Relaxed structures: Sc2GaAl3N6

In Sc2GaAl3N6, every Ga atom was replaced by Y or In. Each began in the structure of Sc2GaAl3N6, and the atoms and the lattice relaxed within its symmetry.

Sc2GaAl3N6 (P3m1), relaxed in r2SCAN (our DFT code):
{"group": "P3m1", "cell": {"a": 3.0, "c": 14.604}, "sites": [["Al", "1b", "1/3", "2/3", 0.1654], ["Al", "1b", "1/3", "2/3", 0.6688], ["Al", "1c", "2/3", "1/3", 0.8277], ["Ga", "1a", 0, 0, 0.5061], ["N", "1a", 0, 0, 0.2432], ["N", "1a", 0, 0, 0.7484], ["N", "1b", "1/3", "2/3", 0.4249], ["N", "1b", "1/3", "2/3", 0.9051], ["N", "1c", "2/3", "1/3", 0.0882], ["N", "1c", "2/3", "1/3", 0.5913], ["Sc", "1a", 0, 0, 0.9965], ["Sc", "1c", "2/3", "1/3", 0.3345]]}

Sc2GaAl3N6 (P3m1), relaxed in N12 (VASP):
{"group": "P3m1", "cell": {"a": 2.975, "c": 14.467}, "sites": [["Al", "1b", "1/3", "2/3", 0.1651], ["Al", "1b", "1/3", "2/3", 0.6692], ["Al", "1c", "2/3", "1/3", 0.828], ["Ga", "1a", 0, 0, 0.5063], ["N", "1a", 0, 0, 0.2428], ["N", "1a", 0, 0, 0.7486], ["N", "1b", "1/3", "2/3", 0.4244], ["N", "1b", "1/3", "2/3", 0.9051], ["N", "1c", "2/3", "1/3", 0.0878], ["N", "1c", "2/3", "1/3", 0.5919], ["Sc", "1a", 0, 0, 0.9964], ["Sc", "1c", "2/3", "1/3", 0.3342]]}

Sc2GaAl3N6 (P3m1), relaxed in r2SCAN+rVV10 (our DFT code):
{"group": "P3m1", "cell": {"a": 2.995, "c": 14.581}, "sites": [["Al", "1b", "1/3", "2/3", 0.1655], ["Al", "1b", "1/3", "2/3", 0.6688], ["Al", "1c", "2/3", "1/3", 0.8277], ["Ga", "1a", 0, 0, 0.5061], ["N", "1a", 0, 0, 0.2432], ["N", "1a", 0, 0, 0.7484], ["N", "1b", "1/3", "2/3", 0.4249], ["N", "1b", "1/3", "2/3", 0.9051], ["N", "1c", "2/3", "1/3", 0.0882], ["N", "1c", "2/3", "1/3", 0.5912], ["Sc", "1a", 0, 0, 0.9965], ["Sc", "1c", "2/3", "1/3", 0.3345]]}

Sc2YAl3N6 (P3m1), relaxed in r2SCAN (our DFT code):
{"group": "P3m1", "cell": {"a": 3.084, "c": 15.059}, "sites": [["Al", "1b", "1/3", "2/3", 0.159], ["Al", "1b", "1/3", "2/3", 0.6807], ["Al", "1c", "2/3", "1/3", 0.8344], ["N", "1a", 0, 0, 0.2339], ["N", "1a", 0, 0, 0.7579], ["N", "1b", "1/3", "2/3", 0.4085], ["N", "1b", "1/3", "2/3", 0.9092], ["N", "1c", "2/3", "1/3", 0.0842], ["N", "1c", "2/3", "1/3", 0.6071], ["Sc", "1a", 0, 0, 0.9966], ["Sc", "1c", "2/3", "1/3", 0.3209], ["Y", "1a", 0, 0, 0.5078]]}

Sc2YAl3N6 (P3m1), relaxed in PBEsol (our DFT code):
{"group": "P3m1", "cell": {"a": 3.077, "c": 14.99}, "sites": [["Al", "1b", "1/3", "2/3", 0.1592], ["Al", "1b", "1/3", "2/3", 0.6801], ["Al", "1c", "2/3", "1/3", 0.8347], ["N", "1a", 0, 0, 0.2344], ["N", "1a", 0, 0, 0.7578], ["N", "1b", "1/3", "2/3", 0.4083], ["N", "1b", "1/3", "2/3", 0.9099], ["N", "1c", "2/3", "1/3", 0.084], ["N", "1c", "2/3", "1/3", 0.6064], ["Sc", "1a", 0, 0, 0.9968], ["Sc", "1c", "2/3", "1/3", 0.321], ["Y", "1a", 0, 0, 0.5074]]}

Sc2YAl3N6 (P3m1), relaxed in N12 (VASP):
{"group": "P3m1", "cell": {"a": 3.057, "c": 14.892}, "sites": [["Al", "1b", "1/3", "2/3", 0.1592], ["Al", "1b", "1/3", "2/3", 0.6804], ["Al", "1c", "2/3", "1/3", 0.8344], ["N", "1a", 0, 0, 0.2341], ["N", "1a", 0, 0, 0.7578], ["N", "1b", "1/3", "2/3", 0.4081], ["N", "1b", "1/3", "2/3", 0.9093], ["N", "1c", "2/3", "1/3", 0.0844], ["N", "1c", "2/3", "1/3", 0.6072], ["Sc", "1a", 0, 0, 0.9967], ["Sc", "1c", "2/3", "1/3", 0.3208], ["Y", "1a", 0, 0, 0.5076]]}

Sc2YAl3N6 (P3m1), relaxed in r2SCAN+rVV10 (our DFT code):
{"group": "P3m1", "cell": {"a": 3.079, "c": 15.036}, "sites": [["Al", "1b", "1/3", "2/3", 0.159], ["Al", "1b", "1/3", "2/3", 0.6807], ["Al", "1c", "2/3", "1/3", 0.8344], ["N", "1a", 0, 0, 0.2339], ["N", "1a", 0, 0, 0.7579], ["N", "1b", "1/3", "2/3", 0.4084], ["N", "1b", "1/3", "2/3", 0.9092], ["N", "1c", "2/3", "1/3", 0.0842], ["N", "1c", "2/3", "1/3", 0.6071], ["Sc", "1a", 0, 0, 0.9966], ["Sc", "1c", "2/3", "1/3", 0.3209], ["Y", "1a", 0, 0, 0.5078]]}

Sc2InAl3N6 (P3m1), relaxed in r2SCAN (our DFT code):
{"group": "P3m1", "cell": {"a": 3.051, "c": 14.926}, "sites": [["Al", "1b", "1/3", "2/3", 0.161], ["Al", "1b", "1/3", "2/3", 0.6772], ["Al", "1c", "2/3", "1/3", 0.8324], ["In", "1a", 0, 0, 0.5063], ["N", "1a", 0, 0, 0.2369], ["N", "1a", 0, 0, 0.755], ["N", "1b", "1/3", "2/3", 0.4121], ["N", "1b", "1/3", "2/3", 0.908], ["N", "1c", "2/3", "1/3", 0.0855], ["N", "1c", "2/3", "1/3", 0.6035], ["Sc", "1a", 0, 0, 0.9966], ["Sc", "1c", "2/3", "1/3", 0.3254]]}

Sc2InAl3N6 (P3m1), relaxed in PBEsol (our DFT code):
{"group": "P3m1", "cell": {"a": 3.047, "c": 14.879}, "sites": [["Al", "1b", "1/3", "2/3", 0.161], ["Al", "1b", "1/3", "2/3", 0.6772], ["Al", "1c", "2/3", "1/3", 0.833], ["In", "1a", 0, 0, 0.5056], ["N", "1a", 0, 0, 0.2371], ["N", "1a", 0, 0, 0.7554], ["N", "1b", "1/3", "2/3", 0.4111], ["N", "1b", "1/3", "2/3", 0.9088], ["N", "1c", "2/3", "1/3", 0.0853], ["N", "1c", "2/3", "1/3", 0.6034], ["Sc", "1a", 0, 0, 0.9969], ["Sc", "1c", "2/3", "1/3", 0.3251]]}

Sc2InAl3N6 (P3m1), relaxed in N12 (VASP):
{"group": "P3m1", "cell": {"a": 3.025, "c": 14.796}, "sites": [["Al", "1b", "1/3", "2/3", 0.1606], ["Al", "1b", "1/3", "2/3", 0.6779], ["Al", "1c", "2/3", "1/3", 0.8329], ["In", "1a", 0, 0, 0.5062], ["N", "1a", 0, 0, 0.2363], ["N", "1a", 0, 0, 0.7555], ["N", "1b", "1/3", "2/3", 0.4108], ["N", "1b", "1/3", "2/3", 0.9082], ["N", "1c", "2/3", "1/3", 0.0853], ["N", "1c", "2/3", "1/3", 0.6048], ["Sc", "1a", 0, 0, 0.9967], ["Sc", "1c", "2/3", "1/3", 0.3247]]}

Sc2InAl3N6 (P3m1), relaxed in r2SCAN+rVV10 (our DFT code):
{"group": "P3m1", "cell": {"a": 3.046, "c": 14.901}, "sites": [["Al", "1b", "1/3", "2/3", 0.161], ["Al", "1b", "1/3", "2/3", 0.6772], ["Al", "1c", "2/3", "1/3", 0.8324], ["In", "1a", 0, 0, 0.5062], ["N", "1a", 0, 0, 0.2369], ["N", "1a", 0, 0, 0.755], ["N", "1b", "1/3", "2/3", 0.4121], ["N", "1b", "1/3", "2/3", 0.908], ["N", "1c", "2/3", "1/3", 0.0856], ["N", "1c", "2/3", "1/3", 0.6034], ["Sc", "1a", 0, 0, 0.9966], ["Sc", "1c", "2/3", "1/3", 0.3255]]}

Sc2InAl3N6 (P3m1), held on the lattice of Sc2GaAl3N6, relaxed in r2SCAN (our DFT code):
{"group": "P3m1", "cell": {"a": 3.0, "c": 14.605}, "sites": [["Al", "1b", "1/3", "2/3", 0.1608], ["Al", "1b", "1/3", "2/3", 0.6777], ["Al", "1c", "2/3", "1/3", 0.8323], ["In", "1a", 0, 0, 0.5066], ["N", "1a", 0, 0, 0.2364], ["N", "1a", 0, 0, 0.7552], ["N", "1b", "1/3", "2/3", 0.4121], ["N", "1b", "1/3", "2/3", 0.9076], ["N", "1c", "2/3", "1/3", 0.0856], ["N", "1c", "2/3", "1/3", 0.604], ["Sc", "1a", 0, 0, 0.9965], ["Sc", "1c", "2/3", "1/3", 0.3252]]}

Sc2InAl3N6 (P3m1), held on the lattice of Sc2GaAl3N6, relaxed in PBEsol (our DFT code):
{"group": "P3m1", "cell": {"a": 2.997, "c": 14.564}, "sites": [["Al", "1b", "1/3", "2/3", 0.1608], ["Al", "1b", "1/3", "2/3", 0.6777], ["Al", "1c", "2/3", "1/3", 0.8329], ["In", "1a", 0, 0, 0.506], ["N", "1a", 0, 0, 0.2367], ["N", "1a", 0, 0, 0.7554], ["N", "1b", "1/3", "2/3", 0.4112], ["N", "1b", "1/3", "2/3", 0.9084], ["N", "1c", "2/3", "1/3", 0.0853], ["N", "1c", "2/3", "1/3", 0.6039], ["Sc", "1a", 0, 0, 0.9968], ["Sc", "1c", "2/3", "1/3", 0.3249]]}

Sc2InAl3N6 (P3m1), held on the lattice of Sc2GaAl3N6, relaxed in N12 (VASP):
{"group": "P3m1", "cell": {"a": 2.975, "c": 14.466}, "sites": [["Al", "1b", "1/3", "2/3", 0.1605], ["Al", "1b", "1/3", "2/3", 0.6782], ["Al", "1c", "2/3", "1/3", 0.8327], ["In", "1a", 0, 0, 0.5066], ["N", "1a", 0, 0, 0.2358], ["N", "1a", 0, 0, 0.7555], ["N", "1b", "1/3", "2/3", 0.411], ["N", "1b", "1/3", "2/3", 0.9077], ["N", "1c", "2/3", "1/3", 0.0855], ["N", "1c", "2/3", "1/3", 0.6052], ["Sc", "1a", 0, 0, 0.9966], ["Sc", "1c", "2/3", "1/3", 0.3246]]}

Sc2InAl3N6 (P3m1), held on the lattice of Sc2GaAl3N6, relaxed in r2SCAN+rVV10 (our DFT code):
{"group": "P3m1", "cell": {"a": 2.995, "c": 14.581}, "sites": [["Al", "1b", "1/3", "2/3", 0.1609], ["Al", "1b", "1/3", "2/3", 0.6777], ["Al", "1c", "2/3", "1/3", 0.8323], ["In", "1a", 0, 0, 0.5066], ["N", "1a", 0, 0, 0.2364], ["N", "1a", 0, 0, 0.7551], ["N", "1b", "1/3", "2/3", 0.4121], ["N", "1b", "1/3", "2/3", 0.9076], ["N", "1c", "2/3", "1/3", 0.0856], ["N", "1c", "2/3", "1/3", 0.604], ["Sc", "1a", 0, 0, 0.9965], ["Sc", "1c", "2/3", "1/3", 0.3253]]}
